Relaxed structures: La8PtAs3Te4

In La8PtAs3Te4, one Te atom in 8 (site 1 of 2) was replaced by S, Se or Br. All runs used one cell of 32 atoms, in which the atoms and the lattice relaxed.

La8PtAs3Te4 (R-3m), relaxed in r2SCAN:
{"group": "R-3m", "cell": {"a": 8.895, "c": 22.316}, "sites": [["As", "9e", 0, 0.5, 0], ["La", "6c", 0, 0, 0.259], ["La", "18h", 0.0047, 0.5024, 0.7407], ["Pt", "3a", 0, 0, 0], ["Te", "3b", 0, 0, 0.5], ["Te", "9d", 0, 0.5, 0.5]]}

La8PtAs3Te4 (R-3m), relaxed in PBEsol:
{"group": "R-3m", "cell": {"a": 8.76, "c": 21.939}, "sites": [["As", "9e", 0, 0.5, 0], ["La", "6c", 0, 0, 0.2582], ["La", "18h", 0.0033, 0.5016, 0.7414], ["Pt", "3a", 0, 0, 0], ["Te", "3b", 0, 0, 0.5], ["Te", "9d", 0, 0.5, 0.5]]}

La8PtAs3Te4 (R-3m), relaxed in HSE06:
{"group": "R-3m", "cell": {"a": 8.857, "c": 22.232}, "sites": [["As", "9e", 0, 0.5, 0], ["La", "6c", 0, 0, 0.2591], ["La", "18h", 0.0033, 0.5016, 0.7411], ["Pt", "3a", 0, 0, 0], ["Te", "3b", 0, 0, 0.5], ["Te", "9d", 0, 0.5, 0.5]]}

La8PtAs3Te4 (R-3m), relaxed in HSE03:
{"group": "R-3m", "cell": {"a": 8.864, "c": 22.232}, "sites": [["As", "9e", 0, 0.5, 0], ["La", "6c", 0, 0, 0.259], ["La", "18h", 0.0032, 0.5016, 0.7411], ["Pt", "3a", 0, 0, 0], ["Te", "3b", 0, 0, 0.5], ["Te", "9d", 0, 0.5, 0.5]]}

S substituting for Te (site 1 of 2) in La8PtAs3Te4 (R-3m), 1 in 8, relaxed in r2SCAN:
{"group": "R-3m", "cell": {"a": 8.865, "c": 44.144}, "sites": [["As", "18h", 0.0007, 0.5004, 0.2494], ["La", "6c", 0, 0, 0.121], ["La", "6c", 0, 0, 0.3797], ["La", "18h", 0.0074, 0.5037, 0.3806], ["La", "18h", 0.0117, 0.5058, 0.123], ["Pt", "6c", 0, 0, 0.2482], ["S", "3b", 0, 0, 0.5], ["Te", "3a", 0, 0, 0], ["Te", "9d", 0, 0.5, 0.5], ["Te", "9e", 0, 0.5, 0]]}

S substituting for Te (site 1 of 2) in La8PtAs3Te4 (R-3m), 1 in 8, relaxed in PBEsol:
{"group": "R-3m", "cell": {"a": 8.737, "c": 43.36}, "sites": [["As", "18h", 0.0005, 0.5002, 0.2495], ["La", "6c", 0, 0, 0.1214], ["La", "6c", 0, 0, 0.3793], ["La", "18h", 0.007, 0.5035, 0.3804], ["La", "18h", 0.0147, 0.5073, 0.1236], ["Pt", "6c", 0, 0, 0.2477], ["S", "3b", 0, 0, 0.5], ["Te", "3a", 0, 0, 0], ["Te", "9d", 0, 0.5, 0.5], ["Te", "9e", 0, 0.5, 0]]}

S substituting for Te (site 1 of 2) in La8PtAs3Te4 (R-3m), 1 in 8, relaxed in HSE06:
{"group": "R-3m", "cell": {"a": 8.831, "c": 43.927}, "sites": [["As", "18h", 0.0003, 0.5002, 0.2494], ["La", "6c", 0, 0, 0.121], ["La", "6c", 0, 0, 0.3799], ["La", "18h", 0.0061, 0.503, 0.3805], ["La", "18h", 0.0147, 0.5073, 0.1234], ["Pt", "6c", 0, 0, 0.2482], ["S", "3b", 0, 0, 0.5], ["Te", "3a", 0, 0, 0], ["Te", "9d", 0, 0.5, 0.5], ["Te", "9e", 0, 0.5, 0]]}

S substituting for Te (site 1 of 2) in La8PtAs3Te4 (R-3m), 1 in 8, relaxed in HSE03:
{"group": "R-3m", "cell": {"a": 8.836, "c": 43.942}, "sites": [["As", "18h", 0.0004, 0.5002, 0.7494], ["La", "6c", 0, 0, 0.1202], ["La", "6c", 0, 0, 0.379], ["La", "18h", 0.0061, 0.503, 0.8805], ["La", "18h", 0.0146, 0.5073, 0.6234], ["Pt", "6c", 0, 0, 0.2519], ["S", "3a", 0, 0, 0], ["Te", "3b", 0, 0, 0.5], ["Te", "9d", 0, 0.5, 0.5], ["Te", "9e", 0, 0.5, 0]]}

Se substituting for Te (site 1 of 2) in La8PtAs3Te4 (R-3m), 1 in 8, relaxed in r2SCAN:
{"group": "R-3m", "cell": {"a": 8.874, "c": 44.354}, "sites": [["As", "18h", 0.0006, 0.5003, 0.2496], ["La", "6c", 0, 0, 0.1208], ["La", "6c", 0, 0, 0.3796], ["La", "18h", 0.0046, 0.5023, 0.1219], ["La", "18h", 0.0064, 0.5032, 0.3802], ["Pt", "6c", 0, 0, 0.2488], ["Se", "3b", 0, 0, 0.5], ["Te", "3a", 0, 0, 0], ["Te", "9d", 0, 0.5, 0.5], ["Te", "9e", 0, 0.5, 0]]}

Se substituting for Te (site 1 of 2) in La8PtAs3Te4 (R-3m), 1 in 8, relaxed in PBEsol:
{"group": "R-3m", "cell": {"a": 8.741, "c": 43.592}, "sites": [["As", "18h", 0.0004, 0.5002, 0.7497], ["La", "6c", 0, 0, 0.1208], ["La", "6c", 0, 0, 0.3789], ["La", "18h", 0.0055, 0.5027, 0.8799], ["La", "18h", 0.0069, 0.5035, 0.6224], ["Pt", "6c", 0, 0, 0.2515], ["Se", "3a", 0, 0, 0], ["Te", "3b", 0, 0, 0.5], ["Te", "9d", 0, 0.5, 0.5], ["Te", "9e", 0, 0.5, 0]]}

Se substituting for Te (site 1 of 2) in La8PtAs3Te4 (R-3m), 1 in 8, relaxed in HSE06:
{"group": "R-3m", "cell": {"a": 8.837, "c": 44.166}, "sites": [["As", "18h", 0.0003, 0.5002, 0.2496], ["La", "6c", 0, 0, 0.1207], ["La", "6c", 0, 0, 0.3797], ["La", "18h", 0.0049, 0.5025, 0.38], ["La", "18h", 0.0067, 0.5033, 0.1222], ["Pt", "6c", 0, 0, 0.2488], ["Se", "3b", 0, 0, 0.5], ["Te", "3a", 0, 0, 0], ["Te", "9d", 0, 0.5, 0.5], ["Te", "9e", 0, 0.5, 0]]}

Se substituting for Te (site 1 of 2) in La8PtAs3Te4 (R-3m), 1 in 8, relaxed in HSE03:
{"group": "R-3m", "cell": {"a": 8.843, "c": 44.173}, "sites": [["As", "18h", 0.0004, 0.5002, 0.7496], ["La", "6c", 0, 0, 0.1204], ["La", "6c", 0, 0, 0.3792], ["La", "18h", 0.0049, 0.5024, 0.88], ["La", "18h", 0.0068, 0.5034, 0.6222], ["Pt", "6c", 0, 0, 0.2512], ["Se", "3a", 0, 0, 0], ["Te", "3b", 0, 0, 0.5], ["Te", "9d", 0, 0.5, 0.5], ["Te", "9e", 0, 0.5, 0]]}

Br substituting for Te (site 1 of 2) in La8PtAs3Te4 (R-3m), 1 in 8, relaxed in r2SCAN:
{"group": "R-3m", "cell": {"a": 8.883, "c": 44.686}, "sites": [["As", "18h", 0.0011, 0.5005, 0.7497], ["Br", "3a", 0, 0, 0], ["La", "6c", 0, 0, 0.1206], ["La", "6c", 0, 0, 0.3795], ["La", "18h", 0.005, 0.5025, 0.8796], ["La", "18h", 0.0099, 0.505, 0.3805], ["Pt", "6c", 0, 0, 0.2504], ["Te", "3b", 0, 0, 0.5], ["Te", "9d", 0, 0.5, 0.5], ["Te", "9e", 0, 0.5, 0]]}

Br substituting for Te (site 1 of 2) in La8PtAs3Te4 (R-3m), 1 in 8, relaxed in PBEsol:
{"group": "R-3m", "cell": {"a": 8.743, "c": 43.856}, "sites": [["As", "18h", 0.001, 0.5005, 0.2497], ["Br", "3b", 0, 0, 0.5], ["La", "6c", 0, 0, 0.1209], ["La", "6c", 0, 0, 0.3791], ["La", "18h", 0.0035, 0.5018, 0.3794], ["La", "18h", 0.0058, 0.5029, 0.8796], ["Pt", "6c", 0, 0, 0.2493], ["Te", "3a", 0, 0, 0], ["Te", "9d", 0, 0.5, 0.5], ["Te", "9e", 0, 0.5, 0]]}

Br substituting for Te (site 1 of 2) in La8PtAs3Te4 (R-3m), 1 in 8, relaxed in HSE06:
{"group": "R-3m", "cell": {"a": 8.843, "c": 44.551}, "sites": [["As", "18h", 0.0011, 0.5006, 0.2497], ["Br", "3b", 0, 0, 0.5], ["La", "6c", 0, 0, 0.1203], ["La", "6c", 0, 0, 0.3794], ["La", "18h", 0.0036, 0.5018, 0.3794], ["La", "18h", 0.0094, 0.5047, 0.8804], ["Pt", "6c", 0, 0, 0.2496], ["Te", "3a", 0, 0, 0], ["Te", "9d", 0, 0.5, 0.5], ["Te", "9e", 0, 0.5, 0]]}

Br substituting for Te (site 1 of 2) in La8PtAs3Te4 (R-3m), 1 in 8, relaxed in HSE03:
{"group": "R-3m", "cell": {"a": 8.85, "c": 44.537}, "sites": [["As", "18h", 0.0011, 0.5006, 0.2497], ["Br", "3b", 0, 0, 0.5], ["La", "6c", 0, 0, 0.1204], ["La", "6c", 0, 0, 0.3794], ["La", "18h", 0.0034, 0.5017, 0.3794], ["La", "18h", 0.0091, 0.5045, 0.8804], ["Pt", "6c", 0, 0, 0.2496], ["Te", "3a", 0, 0, 0], ["Te", "9d", 0, 0.5, 0.5], ["Te", "9e", 0, 0.5, 0]]}
